Relaxed structures: WNi3

In WNi3, every Ni atom was replaced by Cu or Au. Each began in the structure of WNi3, and the atoms and the lattice relaxed within its symmetry.

WNi3 (Pmmn), relaxed in PBEsol (our DFT code):
{"group": "Pmmn", "origin": 2, "cell": {"a": 4.189, "b": 4.978, "c": 4.406}, "sites": [["Ni", "2b", 0.25, 0.75, 0.1644], ["Ni", "4e", 0.25, 0.5019, 0.6595], ["W", "2a", 0.25, 0.25, 0.1551]]}

WNi3 (Pmmn), relaxed in TM (VASP):
{"group": "Pmmn", "origin": 2, "cell": {"a": 4.2, "b": 4.991, "c": 4.417}, "sites": [["Ni", "2b", 0.25, 0.75, 0.1664], ["Ni", "4e", 0.25, 0.5026, 0.6587], ["W", "2a", 0.25, 0.25, 0.1544]]}

WNi3 (Pmmn), relaxed in HSE06 (our DFT code):
{"group": "Pmmn", "origin": 2, "cell": {"a": 4.22, "b": 4.95, "c": 4.398}, "sites": [["Ni", "2b", 0.25, 0.75, 0.163], ["Ni", "4e", 0.25, 0.503, 0.6599], ["W", "2a", 0.25, 0.25, 0.1548]]}

WNi3 (Pmmn), relaxed in HSE03 (our DFT code):
{"group": "Pmmn", "origin": 2, "cell": {"a": 4.221, "b": 4.956, "c": 4.404}, "sites": [["Ni", "2b", 0.25, 0.75, 0.1629], ["Ni", "4e", 0.25, 0.5028, 0.6598], ["W", "2a", 0.25, 0.25, 0.1547]]}

WCu3 (Immm), relaxed in r2SCAN (our DFT code):
{"group": "Immm", "cell": {"a": 4.145, "b": 4.146, "c": 5.844}, "sites": [["Cu", "2c", 0, 0, 0.5], ["Cu", "4j", 0, 0.5, 0.25], ["W", "2a", 0, 0, 0]]}

WCu3 (started in Immm), relaxed in PBEsol (our DFT code):
{"group": "I4/mmm", "cell": {"a": 4.134, "c": 5.82}, "sites": [["Cu", "2b", 0, 0, 0.5], ["Cu", "4d", 0, 0.5, 0.25], ["W", "2a", 0, 0, 0]]}

WCu3 (Immm), relaxed in HSE06 (our DFT code):
{"group": "Immm", "cell": {"a": 4.13, "b": 4.132, "c": 5.955}, "sites": [["Cu", "2c", 0, 0, 0.5], ["Cu", "4j", 0, 0.5, 0.2498], ["W", "2a", 0, 0, 0]]}

WCu3 (Immm), relaxed in HSE03 (our DFT code):
{"group": "Immm", "cell": {"a": 4.13, "b": 4.132, "c": 5.972}, "sites": [["Cu", "2c", 0, 0, 0.5], ["Cu", "4j", 0, 0.5, 0.2499], ["W", "2a", 0, 0, 0]]}

WAu3 (Pmmn), relaxed in r2SCAN (our DFT code):
{"group": "Pmmn", "origin": 2, "cell": {"a": 4.661, "b": 6.003, "c": 4.829}, "sites": [["Au", "2b", 0.25, 0.75, 0.1461], ["Au", "4e", 0.25, 0.0038, 0.6692], ["W", "2a", 0.25, 0.25, 0.1785]]}

WAu3 (Pmmn), relaxed in PBEsol (our DFT code):
{"group": "Pmmn", "origin": 2, "cell": {"a": 4.632, "b": 5.946, "c": 4.804}, "sites": [["Au", "2b", 0.25, 0.75, 0.1508], ["Au", "4e", 0.25, 0.0026, 0.6704], ["W", "2a", 0.25, 0.25, 0.1775]]}

WAu3 (Pmmn), relaxed in TM (VASP):
{"group": "Pmmn", "origin": 2, "cell": {"a": 4.646, "b": 5.938, "c": 4.818}, "sites": [["Au", "2b", 0.25, 0.75, 0.155], ["Au", "4e", 0.25, 0.0017, 0.6714], ["W", "2a", 0.25, 0.25, 0.1764]]}

WAu3 (Pmmn), relaxed in HSE06 (our DFT code):
{"group": "Pmmn", "origin": 2, "cell": {"a": 4.654, "b": 6.021, "c": 4.792}, "sites": [["Au", "2b", 0.25, 0.75, 0.1501], ["Au", "4e", 0.25, 0.0041, 0.6728], ["W", "2a", 0.25, 0.25, 0.1823]]}

WAu3 (Pmmn), relaxed in HSE03 (our DFT code):
{"group": "Pmmn", "origin": 2, "cell": {"a": 4.659, "b": 6.019, "c": 4.802}, "sites": [["Au", "2b", 0.25, 0.75, 0.15], ["Au", "4e", 0.25, 0.0038, 0.6721], ["W", "2a", 0.25, 0.25, 0.1809]]}

WCu3 (Pmmn), held on the lattice of WNi3, relaxed in r2SCAN (our DFT code):
{"group": "Pmmn", "origin": 2, "cell": {"a": 4.204, "b": 4.986, "c": 4.415}, "sites": [["Cu", "2b", 0.25, 0.75, 0.1822], ["Cu", "4e", 0.25, 0.5021, 0.6534], ["W", "2a", 0.25, 0.25, 0.1421]]}

WCu3 (Pmmn), held on the lattice of WNi3, relaxed in PBEsol (our DFT code):
{"group": "Pmmn", "origin": 2, "cell": {"a": 4.189, "b": 4.978, "c": 4.406}, "sites": [["Cu", "2b", 0.25, 0.75, 0.1825], ["Cu", "4e", 0.25, 0.502, 0.6552], ["W", "2a", 0.25, 0.25, 0.1451]]}

WCu3 (Pmmn), held on the lattice of WNi3, relaxed in TM (VASP):
{"group": "Pmmn", "origin": 2, "cell": {"a": 4.198, "b": 4.993, "c": 4.417}, "sites": [["Cu", "2b", 0.25, 0.75, 0.1817], ["Cu", "4e", 0.25, 0.5031, 0.6524], ["W", "2a", 0.25, 0.25, 0.1421]]}

WCu3 (Pmmn), held on the lattice of WNi3, relaxed in HSE06 (our DFT code):
{"group": "Pmmn", "origin": 2, "cell": {"a": 4.22, "b": 4.951, "c": 4.398}, "sites": [["Cu", "2b", 0.25, 0.75, 0.1789], ["Cu", "4e", 0.25, 0.503, 0.65], ["W", "2a", 0.25, 0.25, 0.1366]]}

WCu3 (Pmmn), held on the lattice of WNi3, relaxed in HSE03 (our DFT code):
{"group": "Pmmn", "origin": 2, "cell": {"a": 4.221, "b": 4.956, "c": 4.404}, "sites": [["Cu", "2b", 0.25, 0.75, 0.1794], ["Cu", "4e", 0.25, 0.5029, 0.6504], ["W", "2a", 0.25, 0.25, 0.1373]]}
